Relaxed structures from a DFT study of C on N's site in BN (F-43m)

They can include metastable forms and reference structures, such as a clean host or a free molecule. Learned potentials proposed many of the starting structures, and made any amorphous part.

A periodic cell (B140CN139, net moment 1 μB), relaxed in r2SCAN with forces of up to 0.21 eV/Å left:
280
Lattice="0 -10.829 -7.2194 10.829 7.2194 0 7.2194 0 10.829" pbc="T T T"
C 0.942 -9.888 -6.274
N 2.717 -8.113 -6.313
N 9.931 -4.507 -6.314
B 3.606 -9.026 -5.417
B 1.803 -7.224 -5.417
B 5.414 -7.219 -5.417
B 7.219 -5.413 -5.416
B 9.022 -3.604 -5.411
B 10.802 -1.804 -5.415
N 2.72 -9.925 -4.501
N 0.904 -8.111 -4.501
N 4.514 -8.121 -4.513
N 2.708 -6.316 -4.513
N 6.317 -6.316 -4.514
N 4.512 -4.512 -4.514
N 8.12 -4.512 -4.514
N 6.316 -2.707 -4.514
N 9.91 -2.705 -4.5
B 1.804 -9.025 -3.614
B 3.609 -7.22 -3.612
B 7.22 -7.219 -3.612
B 1.804 -5.415 -3.611
B 5.414 -5.415 -3.612
B 9.024 -5.414 -3.611
B 3.61 -3.61 -3.612
B 7.218 -3.609 -3.61
B 10.828 -3.611 -3.612
B 9.019 -1.807 -3.607
B 10.826 0.002 -3.609
N 2.708 -8.121 -2.707
N 6.318 -8.121 -2.71
N 4.512 -6.317 -2.709
N 8.122 -6.317 -2.71
N 2.708 -4.512 -2.709
N 6.316 -4.513 -2.71
N 9.926 -4.513 -2.708
N 4.512 -2.708 -2.709
N 8.117 -2.706 -2.705
N 11.731 -2.708 -2.71
N 6.316 -0.903 -2.709
N 9.924 -0.901 -2.707
N 8.12 0.903 -2.708
N 11.731 0.905 -2.707
B 3.61 -9.025 -1.807
B 5.415 -7.219 -1.807
B 3.61 -5.415 -1.807
B 7.22 -5.414 -1.807
B 10.828 -5.415 -1.806
B 1.806 -3.611 -1.806
B 5.415 -3.61 -1.807
B 9.023 -3.61 -1.806
B 12.634 -3.611 -1.808
B 3.611 -1.805 -1.806
B 7.218 -1.806 -1.805
B 10.828 -1.805 -1.807
B 5.415 -0.001 -1.808
B 9.023 0 -1.806
B 12.634 0 -1.806
B 7.218 1.804 -1.807
B 10.828 1.806 -1.805
N 4.512 -8.122 -0.905
N 8.122 -8.121 -0.906
N 2.708 -6.317 -0.904
N 6.317 -6.317 -0.906
N 9.927 -6.316 -0.905
N 4.512 -4.513 -0.905
N 8.122 -4.511 -0.905
N 11.732 -4.512 -0.904
N 2.708 -2.709 -0.905
N 6.316 -2.708 -0.904
N 9.926 -2.707 -0.904
N 13.537 -2.708 -0.904
N 0.907 -0.9 -0.903
N 4.514 -0.904 -0.906
N 8.121 -0.902 -0.903
N 11.731 -0.902 -0.904
N 6.316 0.902 -0.904
N 9.926 0.903 -0.903
N 8.122 2.708 -0.904
N 11.732 2.708 -0.903
N 9.928 4.515 -0.903
B 5.415 -9.023 -0.004
B 3.61 -7.219 -0.002
B 7.22 -7.218 -0.004
B 5.415 -5.415 -0.002
B 9.024 -5.413 -0.004
B 12.633 -5.415 -0.003
B 3.612 -3.611 -0.001
B 7.22 -3.61 -0.002
B 10.829 -3.61 -0.002
B 14.437 -3.611 -0.004
B 1.813 -1.807 0.004
B 5.415 -1.806 -0.002
B 9.024 -1.805 -0.002
B 12.634 -1.805 -0.002
B 3.608 -0.002 -0.001
B 7.219 0 -0.002
B 10.829 0 -0.001
B 5.413 1.805 -0.002
B 9.024 1.805 -0.001
B 12.635 1.804 -0.001
B 7.217 3.609 -0.003
B 10.831 3.609 0
B 9.017 5.408 -0.007
N 6.316 -8.121 0.898
N 4.512 -6.317 0.9
N 8.122 -6.313 0.895
N 11.732 -6.317 0.9
N 2.708 -4.513 0.9
N 6.318 -4.513 0.9
N 9.927 -4.511 0.9
N 13.536 -4.512 0.901
N 4.517 -2.713 0.901
N 8.122 -2.708 0.9
N 11.732 -2.707 0.901
N 15.341 -2.707 0.9
N 2.724 -0.921 0.902
N 6.317 -0.903 0.901
N 9.927 -0.902 0.901
N 13.536 -0.902 0.9
N 4.511 0.902 0.9
N 8.122 0.903 0.901
N 11.731 0.902 0.901
N 6.317 2.708 0.9
N 9.927 2.708 0.901
N 8.122 4.513 0.901
N 11.733 4.512 0.901
B 7.223 -9.018 1.798
B 5.414 -7.218 1.803
B 9.023 -7.215 1.796
B 3.61 -5.414 1.803
B 7.22 -5.415 1.802
B 10.829 -5.414 1.802
B 5.417 -3.612 1.802
B 9.024 -3.61 1.803
B 12.633 -3.609 1.803
B 16.236 -3.613 1.795
B 3.615 -1.811 1.801
B 7.22 -1.805 1.803
B 10.829 -1.805 1.803
B 14.437 -1.803 1.803
B 1.808 -0.025 1.805
B 5.414 -0.001 1.803
B 9.024 0 1.803
B 12.633 0 1.803
B 7.219 1.805 1.803
B 10.829 1.805 1.803
B 9.025 3.61 1.804
B 12.636 3.609 1.805
B 10.835 5.413 1.808
N 6.318 -9.922 2.706
N 8.123 -8.109 2.688
N 6.316 -6.316 2.703
N 9.928 -6.316 2.703
N 4.513 -4.513 2.705
N 8.122 -4.513 2.705
N 11.732 -4.512 2.705
N 15.343 -4.511 2.706
N 6.318 -2.708 2.705
N 9.927 -2.708 2.705
N 13.536 -2.706 2.705
N 4.515 -0.905 2.707
N 8.122 -0.903 2.705
N 11.731 -0.902 2.705
N 15.339 -0.902 2.704
N 6.317 0.902 2.705
N 9.926 0.902 2.705
N 13.535 0.903 2.705
N 8.122 2.708 2.705
N 11.731 2.707 2.705
N 9.926 4.512 2.705
N 13.538 4.509 2.707
N 11.734 6.301 2.72
B 9.022 -9.027 3.574
B 7.217 -7.221 3.608
B 10.831 -7.218 3.604
B 5.414 -5.414 3.607
B 9.024 -5.416 3.608
B 12.634 -5.413 3.607
B 7.22 -3.611 3.608
B 10.829 -3.61 3.608
B 14.437 -3.607 3.609
B 5.416 -1.806 3.608
B 9.024 -1.805 3.607
B 12.633 -1.804 3.608
B 16.24 -1.797 3.613
B 3.613 -0.003 3.61
B 7.22 0 3.607
B 10.829 0 3.607
B 14.437 0.002 3.608
B 5.415 1.804 3.608
B 9.024 1.805 3.607
B 12.633 1.805 3.608
B 10.829 3.609 3.609
B 14.439 3.608 3.607
B 12.632 5.41 3.612
N 8.121 -6.319 4.51
N 11.733 -6.315 4.51
N 6.317 -4.512 4.51
N 9.926 -4.513 4.51
N 13.537 -4.511 4.51
N 4.513 -2.708 4.511
N 8.122 -2.708 4.51
N 11.731 -2.707 4.51
N 15.34 -2.706 4.511
N 6.318 -0.903 4.51
N 9.927 -0.903 4.51
N 13.535 -0.902 4.51
N 17.127 -0.887 4.511
N 4.515 0.902 4.513
N 8.122 0.902 4.51
N 11.731 0.902 4.51
N 15.336 0.907 4.51
N 9.926 2.707 4.51
N 13.535 2.708 4.51
N 11.732 4.508 4.514
N 13.538 6.314 4.513
B 7.218 -5.416 5.412
B 10.829 -5.415 5.412
B 5.414 -3.611 5.412
B 9.024 -3.611 5.412
B 12.633 -3.609 5.413
B 7.22 -1.805 5.412
B 10.829 -1.805 5.412
B 14.437 -1.803 5.414
B 5.417 -0.001 5.413
B 9.025 0 5.411
B 12.634 0.001 5.412
B 16.237 0.005 5.411
B 7.22 1.805 5.411
B 10.829 1.805 5.412
B 14.436 1.806 5.411
B 9.024 3.61 5.412
B 12.632 3.608 5.413
B 14.439 5.413 5.412
N 8.121 -4.512 6.316
N 6.317 -2.707 6.315
N 9.927 -2.708 6.314
N 8.122 -0.903 6.314
N 11.732 -0.903 6.314
N 15.337 -0.9 6.316
N 6.318 0.903 6.315
N 9.927 0.902 6.313
N 13.536 0.903 6.314
N 17.143 0.904 6.316
N 11.732 2.706 6.315
N 15.34 2.708 6.315
N 13.536 4.512 6.316
N 15.342 6.317 6.316
B 7.218 -3.612 7.216
B 9.026 -1.805 7.216
B 12.634 -1.805 7.218
B 7.222 0.001 7.215
B 10.831 0 7.215
B 14.437 0 7.217
B 9.026 1.806 7.215
B 12.635 1.804 7.216
B 16.242 1.805 7.217
B 10.829 3.609 7.216
B 14.438 3.609 7.216
B 16.242 5.413 7.215
N 8.123 -2.707 8.12
N 6.318 -0.902 8.12
N 9.927 -0.904 8.118
N 8.123 0.903 8.116
N 11.735 0.902 8.115
N 9.928 2.709 8.115
N 13.537 2.708 8.12
N 17.145 2.708 8.121
N 15.342 4.513 8.121
B 7.215 -1.812 9.014
B 9.03 0.004 9.017
B 10.833 1.803 9.016
B 12.633 3.609 9.021
B 16.241 3.608 9.021
B 14.436 5.413 9.02
N 9.94 0.904 9.908
N 11.733 2.708 9.923
N 13.537 4.513 9.924
B 18.01 7.183 10.782

A periodic cell (B64CN63, charge +1, net moment 2 μB), relaxed in HSE06:
128
Lattice="-7.2194 0 7.2194 0 7.2194 7.2194 -7.2194 7.2194 0" pbc="T T T"
B -3.61 3.607 0.002
B -3.612 1.805 1.806
B -1.815 3.62 1.805
B -3.598 5.401 1.805
B -5.369 7.165 1.807
N -2.708 2.708 2.708
N -4.509 4.507 2.708
N -6.314 6.302 2.711
N -8.129 8.119 2.708
B -3.612 0 3.61
B -1.81 1.813 3.613
B -7.217 3.605 3.61
B -3.608 3.61 3.607
B -0.007 3.617 3.613
B -9.024 5.413 3.61
B -5.407 5.404 3.614
B -1.806 5.412 3.607
B -7.215 7.218 3.609
B -3.602 7.209 3.613
B -5.415 9.021 3.608
N -4.51 2.706 4.514
N -6.313 4.508 4.512
N -2.706 4.51 4.512
N -8.121 6.315 4.511
N -4.508 6.312 4.509
N -9.928 8.122 4.511
N -6.316 8.12 4.506
N -8.123 9.928 4.508
B -3.598 1.814 5.404
B -9.023 3.608 5.417
B -5.405 3.62 5.404
B -1.803 3.608 5.41
B -10.829 5.413 5.417
B -7.216 5.414 5.415
B -3.609 5.413 5.41
B -0.009 5.402 5.404
B -9.022 7.22 5.415
B -5.413 7.218 5.414
B -1.815 7.207 5.404
B -7.219 9.022 5.414
B -3.61 9.021 5.415
B -5.416 10.827 5.415
N -6.316 2.707 6.32
N -8.12 4.513 6.316
N -4.509 4.51 6.314
N -9.924 6.317 6.316
N -6.315 6.316 6.314
N -2.705 6.313 6.315
N -11.734 8.118 6.323
N -8.121 8.121 6.314
N -4.511 8.12 6.314
N -9.928 9.927 6.314
N -6.317 9.925 6.314
N -8.123 11.731 6.314
B -5.354 1.872 7.163
B -7.222 3.621 7.222
B -3.597 3.621 7.205
B -9.022 5.414 7.222
B -5.414 5.418 7.219
B -1.815 5.401 7.205
B -10.819 7.214 7.224
B -7.217 7.219 7.22
B -3.613 7.218 7.219
B -0.063 7.153 7.163
B -9.019 9.022 7.219
B -5.415 9.021 7.219
B -1.814 9.026 7.224
B -7.218 10.822 7.22
B -5.41 12.621 7.224
N -8.139 2.726 8.123
N -9.926 4.51 8.123
N -6.316 4.515 8.12
N -11.711 6.294 8.124
N -8.12 6.317 8.12
N -4.512 6.316 8.12
N -9.923 8.12 8.12
N -6.316 8.12 8.121
N -2.71 8.121 8.12
N -11.729 9.929 8.127
N -8.121 9.924 8.12
N -4.512 9.923 8.12
N -9.926 11.73 8.123
N -6.316 11.726 8.12
N -8.123 13.532 8.128
C -13.531 8.115 8.191
B -7.267 1.858 9.026
B -5.418 3.62 9.028
B -7.22 5.418 9.025
B -3.612 5.417 9.026
B -9.02 7.217 9.026
B -5.415 7.219 9.025
B -1.814 7.223 9.027
B -10.819 9.017 9.028
B -7.217 9.021 9.025
B -9.02 10.824 9.026
B -5.412 10.823 9.026
B -7.213 12.62 9.029
N -8.123 4.514 9.927
N -9.923 6.313 9.927
N -6.318 6.317 9.927
N -11.72 8.12 9.929
N -8.12 8.119 9.927
N -4.513 8.122 9.926
N -13.536 9.936 9.928
N -9.924 9.924 9.925
N -6.314 9.923 9.927
N -11.732 11.733 9.925
N -8.12 11.727 9.925
N -9.928 13.537 9.925
B -5.415 5.416 10.83
B -7.218 7.219 10.827
B -9.021 9.021 10.83
B -5.414 9.022 10.828
B -10.828 10.828 10.83
N -8.121 6.315 11.733
N -9.923 8.118 11.731
N -6.316 8.12 11.733
N -11.731 9.925 11.73
N -8.119 9.923 11.732
N -13.539 11.733 11.731
N -9.926 11.73 11.732
N -11.733 13.537 11.732
B -5.415 7.219 12.629
B -7.217 9.022 12.629
N -8.118 8.122 13.541
N -9.927 9.923 13.536
N -11.732 11.727 13.536
N -13.535 13.536 13.541

A periodic cell (B64CN63, net moment 1 μB), relaxed in HSE06:
128
Lattice="-7.2194 0 7.2194 0 7.2194 7.2194 -7.2194 7.2194 0" pbc="T T T"
B -3.607 1.805 1.805
B -0.009 1.816 1.824
B -5.412 3.61 1.805
B -7.211 5.416 1.81
B -3.607 5.411 1.803
B -9.019 7.226 1.81
B -5.405 7.205 1.824
N -2.707 2.707 2.708
N -4.51 4.509 2.708
N -6.314 6.299 2.727
N -8.136 8.122 2.727
B -7.218 3.609 3.608
B -3.608 3.609 3.606
B -9.023 5.414 3.61
B -5.415 5.409 3.616
B -1.805 5.412 3.606
B -10.827 7.218 3.608
B -7.219 7.217 3.614
B -3.606 7.218 3.615
B -9.026 9.022 3.615
B -5.413 9.023 3.614
B -7.218 10.831 3.615
N -4.511 2.706 4.508
N -6.315 4.508 4.513
N -2.707 4.511 4.513
N -8.123 6.313 4.515
N -4.509 6.313 4.515
N -9.928 8.121 4.512
N -6.316 8.12 4.515
N -8.123 9.928 4.516
B -3.605 1.803 5.405
B -9.023 3.608 5.414
B -5.415 3.612 5.405
B -1.804 3.608 5.413
B -10.828 5.413 5.414
B -7.219 5.412 5.417
B -3.609 5.413 5.413
B -9.025 7.217 5.416
B -5.413 7.217 5.417
B -7.219 9.023 5.417
B -3.607 9.023 5.416
B -5.413 10.829 5.416
N -6.318 2.71 6.301
N -8.121 4.51 6.315
N -4.511 4.508 6.316
N -9.927 6.315 6.315
N -6.316 6.314 6.317
N -2.704 6.315 6.316
N -11.728 8.119 6.302
N -8.122 8.12 6.317
N -4.51 8.12 6.317
N -9.929 9.925 6.316
N -6.316 9.926 6.317
N -8.121 11.732 6.316
B -9.02 1.807 7.224
B -5.409 1.811 7.154
B -10.826 3.61 7.22
B -7.223 3.606 7.223
B -3.61 3.607 7.208
B -12.629 5.416 7.223
B -9.025 5.411 7.22
B -5.415 5.412 7.221
B -1.803 5.414 7.208
B -10.832 7.214 7.223
B -7.22 7.217 7.22
B -3.607 7.219 7.221
B -9.025 9.021 7.221
B -5.413 9.024 7.22
B -7.217 10.829 7.221
N -8.132 2.718 8.125
N -9.926 4.511 8.122
N -6.317 4.509 8.121
N -11.719 6.303 8.125
N -8.122 6.315 8.12
N -4.51 6.315 8.12
N -9.928 8.119 8.121
N -6.316 8.12 8.12
N -2.704 8.121 8.121
N -11.741 9.915 8.128
N -8.122 9.926 8.12
N -4.51 9.926 8.12
N -9.926 11.73 8.122
N -6.315 11.732 8.121
N -8.11 13.544 8.128
C -13.535 8.12 8.181
B -9.025 3.611 9.022
B -7.221 5.411 9.025
B -9.025 7.216 9.024
B -5.414 7.218 9.023
B -10.833 9.015 9.029
B -7.219 9.023 9.023
B -12.641 10.824 9.03
B -9.023 10.827 9.025
B -10.828 12.633 9.025
N -8.122 4.512 9.928
N -9.925 6.315 9.928
N -6.316 6.315 9.923
N -11.716 8.118 9.946
N -8.122 8.12 9.923
N -4.51 8.12 9.923
N -13.538 9.941 9.946
N -9.926 9.925 9.924
N -6.316 9.926 9.923
N -11.731 11.73 9.924
N -8.121 11.729 9.924
N -9.926 13.535 9.924
B -7.22 7.217 10.824
B -9.024 9.022 10.828
B -5.413 9.024 10.824
B -10.829 10.827 10.829
B -12.633 12.631 10.828
N -8.122 6.315 11.727
N -9.923 8.12 11.732
N -6.316 8.12 11.722
N -11.729 9.927 11.734
N -8.121 9.926 11.725
N -13.536 11.732 11.732
N -9.926 11.73 11.729
N -11.73 13.534 11.725
B -7.218 5.409 12.625
B -9.027 7.218 12.625
B -5.412 7.216 12.622
B -7.22 9.025 12.621
N -8.123 8.122 13.521
N -9.925 9.925 13.535
N -11.73 11.731 13.535
N -13.534 13.531 13.52
B -7.223 7.21 14.373

A periodic cell (B64CN63, charge -1), relaxed in HSE06:
128
Lattice="-7.2194 0 7.2194 0 7.2194 7.2194 -7.2194 7.2194 0" pbc="T T T"
B -3.606 1.803 1.805
B -5.414 3.611 1.805
B -7.219 5.421 1.806
B -9.016 7.217 1.806
N -2.708 2.706 2.706
N -4.511 4.509 2.706
N -6.316 6.302 2.719
N -8.134 8.12 2.719
B -5.414 1.803 3.612
B -7.22 3.61 3.612
B -3.609 3.607 3.608
B -9.023 5.413 3.61
B -5.419 5.414 3.609
B -10.827 7.216 3.611
B -7.22 7.217 3.602
B -9.023 9.017 3.609
N -4.511 2.706 4.509
N -6.316 4.511 4.511
N -2.706 4.511 4.511
N -8.122 6.314 4.513
N -4.511 6.315 4.512
N -9.926 8.12 4.511
N -6.316 8.12 4.51
N -8.122 9.925 4.512
B -7.219 1.804 5.423
B -9.023 3.608 5.415
B -5.419 3.608 5.415
B -10.829 5.413 5.415
B -7.22 5.411 5.414
B -3.61 5.414 5.415
B -12.632 7.218 5.423
B -9.025 7.216 5.414
B -5.414 7.218 5.412
B -10.829 9.018 5.415
B -7.218 9.023 5.411
B -9.022 10.827 5.415
N -6.315 2.719 6.303
N -8.122 4.512 6.315
N -4.511 4.512 6.315
N -9.924 6.314 6.315
N -6.317 6.316 6.316
N -2.707 6.315 6.315
N -11.717 8.121 6.302
N -8.121 8.12 6.316
N -4.511 8.12 6.315
N -9.924 9.925 6.315
N -6.316 9.925 6.316
N -8.122 11.729 6.315
B -9.015 1.804 7.219
B -10.827 3.61 7.218
B -7.219 3.6 7.219
B -12.633 5.421 7.219
B -9.025 5.412 7.218
B -5.414 5.41 7.22
B -14.433 7.223 7.226
B -10.836 7.217 7.219
B -7.22 7.217 7.218
B -3.606 7.218 7.22
B -12.638 9.018 7.225
B -9.026 9.022 7.22
B -5.413 9.024 7.218
B -10.828 10.827 7.225
B -7.218 10.831 7.22
B -9.023 12.633 7.225
N -8.134 2.718 8.12
N -9.925 4.51 8.12
N -6.316 4.511 8.12
N -11.718 6.303 8.121
N -8.12 6.316 8.12
N -4.511 6.316 8.121
C -13.535 8.12 8.119
N -9.926 8.12 8.12
N -6.316 8.12 8.12
N -2.706 8.12 8.12
N -11.718 9.939 8.12
N -8.12 9.925 8.121
N -4.511 9.925 8.12
N -9.926 11.73 8.121
N -6.316 11.731 8.12
N -8.134 13.522 8.12
B -9.022 3.607 9.018
B -10.829 5.414 9.018
B -7.218 5.41 9.024
B -12.639 7.224 9.019
B -9.027 7.218 9.024
B -5.413 7.217 9.025
B -14.432 9.016 9.019
B -10.836 9.024 9.025
B -7.219 9.023 9.025
B -12.632 10.82 9.025
B -9.024 10.829 9.026
B -10.827 12.631 9.026
N -8.121 4.512 9.925
N -9.924 6.315 9.925
N -6.316 6.316 9.926
N -11.718 8.12 9.938
N -8.121 8.121 9.925
N -4.511 8.119 9.925
N -13.535 9.938 9.938
N -9.924 9.926 9.927
N -6.317 9.925 9.925
N -11.729 11.732 9.926
N -8.122 11.728 9.927
N -9.928 13.533 9.927
B -9.023 5.414 10.828
B -10.829 7.223 10.828
B -7.218 7.218 10.832
B -12.632 9.023 10.821
B -9.025 9.024 10.831
B -14.432 10.827 10.828
B -10.828 10.827 10.829
B -12.631 12.631 10.831
N -8.121 6.315 11.729
N -9.926 8.12 11.73
N -6.316 8.12 11.73
N -11.73 9.926 11.732
N -8.122 9.926 11.728
N -13.535 11.73 11.73
N -9.925 11.73 11.731
N -11.729 13.534 11.728
B -9.023 7.224 12.634
B -10.827 9.025 12.633
B -12.631 10.829 12.633
B -14.432 12.633 12.634
N -8.134 8.12 13.523
N -9.927 9.927 13.534
N -11.729 11.729 13.534
N -13.536 13.522 13.522

A periodic cell (B64CN63, net moment 1 μB), relaxed in HSE06:
128
Lattice="-7.2194 0 7.2194 0 7.2194 7.2194 -7.2194 7.2194 0" pbc="T T T"
B -5.414 5.411 0.003
B -0.043 1.871 1.84
B -5.414 3.607 1.806
B -1.81 3.616 1.807
B -7.218 5.41 1.806
B -3.605 5.408 1.807
B -5.4 7.2 1.827
N -2.705 2.704 2.704
N -4.509 4.506 2.708
N -6.314 6.298 2.722
N -8.11 8.113 2.694
B -5.415 1.803 3.612
B -1.808 1.812 3.613
B -7.22 3.608 3.612
B -3.61 3.609 3.611
B -0.003 3.617 3.615
B -5.414 5.408 3.614
B -1.805 5.415 3.611
B -7.21 7.211 3.611
B -3.606 7.22 3.614
B -5.407 9.016 3.611
N -4.511 2.706 4.511
N -6.316 4.511 4.512
N -2.706 4.51 4.511
N -8.123 6.316 4.51
N -4.51 6.314 4.513
N -9.924 8.12 4.509
N -6.314 8.119 4.509
N -8.118 9.923 4.508
B -5.419 -0.001 5.42
B -7.22 1.803 5.418
B -3.61 1.811 5.417
B -9.024 3.609 5.414
B -5.415 3.616 5.412
B -1.805 3.609 5.415
B -10.829 5.413 5.416
B -7.218 5.415 5.414
B -3.61 5.415 5.415
B -0.003 5.41 5.414
B -9.022 7.218 5.416
B -5.412 7.218 5.415
B -1.808 7.22 5.413
B -7.216 9.02 5.416
B -5.413 10.826 5.415
N -6.318 2.726 6.307
N -8.124 4.515 6.314
N -4.511 4.515 6.316
N -9.926 6.317 6.315
N -6.316 6.317 6.315
N -2.71 6.314 6.315
N -11.73 8.116 6.317
N -8.121 8.121 6.316
N -4.51 8.121 6.315
N -9.925 9.926 6.316
N -6.316 9.924 6.315
N -8.123 11.725 6.314
B -5.413 1.859 7.223
B -7.216 3.621 7.214
B -3.605 3.616 7.222
B -9.024 5.415 7.22
B -5.412 5.418 7.219
B -10.83 7.217 7.226
B -7.218 7.219 7.22
B -3.61 7.217 7.218
B -0.032 7.204 7.216
B -9.024 9.023 7.221
B -5.414 9.022 7.219
B -1.808 9.017 7.214
B -7.219 10.826 7.22
B -3.609 10.827 7.219
B -9.028 12.628 7.22
N -8.121 2.712 8.115
N -9.923 4.508 8.122
N -6.315 4.516 8.12
N -11.715 6.297 8.121
N -8.121 6.317 8.12
N -4.51 6.316 8.122
C -13.491 8.057 8.081
N -9.926 8.121 8.122
N -6.316 8.122 8.121
N -2.708 8.119 8.119
N -11.719 9.945 8.123
N -8.122 9.925 8.122
N -4.511 9.924 8.12
N -9.926 11.73 8.12
N -6.317 11.727 8.121
N -8.139 13.516 8.12
B -5.407 3.62 9.022
B -7.217 5.419 9.023
B -9.024 7.218 9.026
B -5.414 7.219 9.024
B -1.807 7.211 9.016
B -10.829 9.022 9.027
B -7.22 9.023 9.026
B -3.611 9.021 9.022
B -9.024 10.828 9.026
B -10.827 12.633 9.025
N -8.119 4.512 9.923
N -9.923 6.314 9.927
N -6.316 6.317 9.926
N -11.717 8.118 9.94
N -8.122 8.121 9.927
N -4.512 8.121 9.926
N -13.529 9.928 9.92
N -9.925 9.926 9.926
N -6.317 9.925 9.927
N -11.73 11.735 9.929
N -8.122 11.728 9.927
N -9.926 13.536 9.927
B -5.414 5.416 10.831
B -7.22 7.219 10.831
B -3.611 7.218 10.829
B -9.024 9.024 10.832
B -10.826 10.828 10.83
B -9.023 12.631 10.829
N -8.122 6.314 11.728
N -9.925 8.119 11.731
N -6.317 8.121 11.732
N -11.73 9.927 11.729
N -8.122 9.926 11.732
N -13.536 11.728 11.728
N -9.926 11.732 11.731
N -11.731 13.536 11.732
B -10.827 9.023 12.633
N -8.137 8.119 13.523
N -9.926 9.926 13.535
N -11.73 11.728 13.534
N -13.534 13.52 13.525

A periodic cell (B64CN63, charge +3), relaxed in HSE06:
128
Lattice="-7.2194 0 7.2194 0 7.2194 7.2194 -7.2194 7.2194 0" pbc="T T T"
B -5.364 7.187 1.826
N -2.705 2.709 2.712
N -4.508 4.511 2.713
N -6.322 6.302 2.724
N -8.13 8.111 2.72
B -1.812 1.814 3.611
B -3.606 3.611 3.601
B -5.405 5.404 3.611
B -7.221 7.213 3.616
N -4.508 2.709 4.513
N -6.315 4.511 4.517
N -2.703 4.514 4.513
N -8.121 6.315 4.518
N -4.508 6.317 4.516
N -9.924 8.121 4.516
N -6.314 8.121 4.514
N -8.117 9.929 4.515
B -3.584 1.823 5.387
B -5.397 3.633 5.388
B -1.798 3.612 5.405
B -7.22 5.414 5.411
B -3.605 5.419 5.405
B -9.022 7.216 5.412
B -5.412 7.22 5.406
B -7.216 9.023 5.406
N -6.318 2.695 6.331
N -8.118 4.511 6.322
N -4.507 4.515 6.315
N -9.925 6.319 6.322
N -6.315 6.316 6.321
N -2.707 6.316 6.319
N -11.744 8.116 6.332
N -8.119 8.121 6.321
N -4.511 8.121 6.323
N -9.921 9.929 6.315
N -6.315 9.925 6.323
N -8.12 11.73 6.319
B -5.238 1.98 7.045
B -7.228 3.62 7.227
B -3.581 3.637 7.195
B -9.023 5.413 7.213
B -5.415 5.42 7.215
B -1.81 5.407 7.204
B -10.818 7.208 7.229
B -7.216 7.22 7.211
B -3.61 7.218 7.213
B -0.028 7.19 7.167
B -9.016 9.021 7.214
B -5.412 9.024 7.21
B -1.81 9.02 7.214
B -7.219 10.826 7.212
B -5.417 12.627 7.214
N -8.132 2.725 8.128
N -9.924 4.512 8.128
N -6.316 4.515 8.124
N -11.712 6.303 8.129
N -8.12 6.317 8.126
N -4.512 6.316 8.126
N -9.922 8.121 8.124
N -6.316 8.12 8.129
N -2.706 8.121 8.129
N -11.743 9.912 8.124
N -8.121 9.924 8.127
N -4.511 9.925 8.13
N -9.928 11.728 8.126
N -6.316 11.73 8.13
N -8.138 13.517 8.139
C -13.691 7.963 8.278
B -7.245 1.86 9.042
B -9.032 3.616 9.018
B -5.428 3.62 9.027
B -10.821 5.404 9.017
B -7.221 5.417 9.019
B -3.615 5.414 9.022
B -9.019 7.216 9.019
B -5.414 7.219 9.017
B -1.82 7.211 9.027
B -10.817 9.008 9.027
B -7.217 9.023 9.017
B -3.611 9.022 9.018
B -9.022 10.823 9.021
B -5.414 10.825 9.018
B -7.224 12.616 9.027
N -8.119 4.515 9.931
N -9.921 6.316 9.931
N -6.316 6.316 9.931
N -11.714 8.12 9.939
N -8.121 8.121 9.932
N -4.511 8.12 9.934
N -13.534 9.943 9.938
N -9.928 9.923 9.927
N -6.316 9.925 9.934
N -11.732 11.728 9.927
N -8.124 11.724 9.934
N -9.931 13.532 9.934
B -7.22 3.615 10.827
B -9.023 5.413 10.822
B -5.415 5.413 10.823
B -10.821 7.217 10.826
B -7.221 7.216 10.821
B -3.615 7.215 10.825
B -12.632 9.023 10.823
B -9.023 9.023 10.822
B -5.416 9.02 10.822
B -10.829 10.827 10.822
B -7.221 10.823 10.824
B -9.027 12.629 10.827
N -8.121 6.316 11.733
N -9.926 8.121 11.737
N -6.317 8.12 11.735
N -11.73 9.926 11.736
N -8.12 9.924 11.739
N -13.534 11.731 11.736
N -9.927 11.729 11.737
N -11.731 13.536 11.738
B -7.221 5.405 12.621
B -9.031 7.216 12.62
B -5.429 7.209 12.622
B -10.828 9.024 12.624
B -7.227 9.009 12.622
B -12.633 10.827 12.625
B -9.025 10.827 12.628
B -10.83 12.631 12.628
N -8.134 8.117 13.528
N -9.926 9.926 13.544
N -11.73 11.73 13.543
N -13.538 13.523 13.528
B -10.829 10.827 14.431
